Relaxed structures: Ti2Pt

In Ti2Pt, one Pt atom in 9 was replaced by Co or Ag. All runs used one cell of 27 atoms, in which the atoms and the lattice relaxed.

Ti2Pt (I4/mmm), relaxed in r2SCAN+rVV10:
{"group": "I4/mmm", "cell": {"a": 3.137, "c": 9.584}, "sites": [["Pt", "2a", 0, 0, 0], ["Ti", "4e", 0, 0, 0.336]]}

Ti2Pt (I4/mmm), relaxed in HSEsol:
{"group": "I4/mmm", "cell": {"a": 3.093, "c": 9.633}, "sites": [["Pt", "2a", 0, 0, 0], ["Ti", "4e", 0, 0, 0.3353]]}

Co substituting for Pt in Ti2Pt (I4/mmm), 1 in 9, relaxed in r2SCAN:
{"group": "I4/mmm", "cell": {"a": 9.377, "c": 9.63}, "sites": [["Co", "2a", 0, 0, 0], ["Pt", "8h", 0.1681, 0.1681, 0.5], ["Pt", "8i", 0, 0.3294, 0], ["Ti", "4e", 0, 0, 0.338], ["Ti", "16m", 0.1637, 0.1637, 0.1627], ["Ti", "16n", 0, 0.3334, 0.3361]]}

Co substituting for Pt in Ti2Pt (I4/mmm), 1 in 9, relaxed in PBEsol:
{"group": "I4/mmm", "cell": {"a": 9.342, "c": 9.486}, "sites": [["Co", "2a", 0, 0, 0], ["Pt", "8h", 0.169, 0.169, 0.5], ["Pt", "8i", 0, 0.3308, 0], ["Ti", "4e", 0, 0, 0.3387], ["Ti", "16m", 0.1634, 0.1634, 0.1629], ["Ti", "16n", 0, 0.3331, 0.3357]]}

Co substituting for Pt in Ti2Pt (I4/mmm), 1 in 9, relaxed in r2SCAN+rVV10:
{"group": "I4/mmm", "cell": {"a": 9.351, "c": 9.596}, "sites": [["Co", "2a", 0, 0, 0], ["Pt", "8h", 0.1682, 0.1682, 0.5], ["Pt", "8i", 0, 0.3301, 0], ["Ti", "4e", 0, 0, 0.338], ["Ti", "16m", 0.1637, 0.1637, 0.1628], ["Ti", "16n", 0, 0.3332, 0.3359]]}

Co substituting for Pt in Ti2Pt (I4/mmm), 1 in 9, relaxed in HSE06:
{"group": "I4/mmm", "cell": {"a": 9.265, "c": 9.792}, "sites": [["Co", "2a", 0, 0, 0], ["Pt", "8h", 0.1671, 0.1671, 0.5], ["Pt", "8i", 0, 0.3311, 0], ["Ti", "4e", 0, 0, 0.3361], ["Ti", "16m", 0.1641, 0.1641, 0.1632], ["Ti", "16n", 0, 0.3331, 0.335]]}

Co substituting for Pt in Ti2Pt (I4/mmm), 1 in 9, relaxed in HSEsol:
{"group": "I4/mmm", "cell": {"a": 9.207, "c": 9.671}, "sites": [["Co", "2a", 0, 0, 0], ["Pt", "8h", 0.1674, 0.1674, 0.5], ["Pt", "8i", 0, 0.3313, 0], ["Ti", "4e", 0, 0, 0.3363], ["Ti", "16m", 0.1639, 0.1639, 0.1631], ["Ti", "16n", 0, 0.3331, 0.3349]]}

Ag substituting for Pt in Ti2Pt (I4/mmm), 1 in 9, relaxed in r2SCAN:
{"group": "I4/mmm", "cell": {"a": 9.429, "c": 9.695}, "sites": [["Ag", "2a", 0, 0, 0], ["Pt", "8h", 0.1672, 0.1672, 0.5], ["Pt", "8i", 0, 0.3353, 0], ["Ti", "4e", 0, 0, 0.3383], ["Ti", "16m", 0.1679, 0.1679, 0.1649], ["Ti", "16n", 0, 0.3329, 0.3358]]}

Ag substituting for Pt in Ti2Pt (I4/mmm), 1 in 9, relaxed in PBEsol:
{"group": "I4/mmm", "cell": {"a": 9.394, "c": 9.553}, "sites": [["Ag", "2a", 0, 0, 0], ["Pt", "8h", 0.1666, 0.1666, 0.5], ["Pt", "8i", 0, 0.3361, 0], ["Ti", "4e", 0, 0, 0.3373], ["Ti", "16m", 0.1681, 0.1681, 0.1645], ["Ti", "16n", 0, 0.3327, 0.3353]]}

Ag substituting for Pt in Ti2Pt (I4/mmm), 1 in 9, relaxed in r2SCAN+rVV10:
{"group": "I4/mmm", "cell": {"a": 9.404, "c": 9.658}, "sites": [["Ag", "2a", 0, 0, 0], ["Pt", "8h", 0.1671, 0.1671, 0.5], ["Pt", "8i", 0, 0.3355, 0], ["Ti", "4e", 0, 0, 0.3381], ["Ti", "16m", 0.1678, 0.1678, 0.1649], ["Ti", "16n", 0, 0.3329, 0.3356]]}

Ag substituting for Pt in Ti2Pt (I4/mmm), 1 in 9, relaxed in HSE06:
{"group": "I4/mmm", "cell": {"a": 9.33, "c": 9.84}, "sites": [["Ag", "2a", 0, 0, 0], ["Pt", "8h", 0.1678, 0.1678, 0.5], ["Pt", "8i", 0, 0.3361, 0], ["Ti", "4e", 0, 0, 0.3385], ["Ti", "16m", 0.1673, 0.1673, 0.166], ["Ti", "16n", 0, 0.3331, 0.3354]]}

Ag substituting for Pt in Ti2Pt (I4/mmm), 1 in 9, relaxed in HSEsol:
{"group": "I4/mmm", "cell": {"a": 9.272, "c": 9.717}, "sites": [["Ag", "2a", 0, 0, 0], ["Pt", "8h", 0.1679, 0.1679, 0.5], ["Pt", "8i", 0, 0.3365, 0], ["Ti", "4e", 0, 0, 0.3383], ["Ti", "16m", 0.1672, 0.1672, 0.1659], ["Ti", "16n", 0, 0.3329, 0.335]]}
